Relaxed structures: BiSbI6

In a sheet of BiSbI6, a fraction x of the I atoms was replaced by Br. Every composition used one cell of 8 atoms with 6 of these sites, and the atoms and the in-plane lattice relaxed.

A sheet of BiSbI3Br3, relaxed in PBE (GPAW):
8
Lattice="7.53 0.0042 0 -3.7614 6.4982 0 0 0 16.4706" pbc="T T F"
I 2.629 0.003 6.392
I 2.524 4.22 6.416
Br 6.157 2.305 6.672
Sb 3.77 2.17 8.259
Bi -0.001 4.33 8.256
Br 1.446 2.313 9.858
Br 1.013 6.5 9.883
I 5.068 4.173 10.145
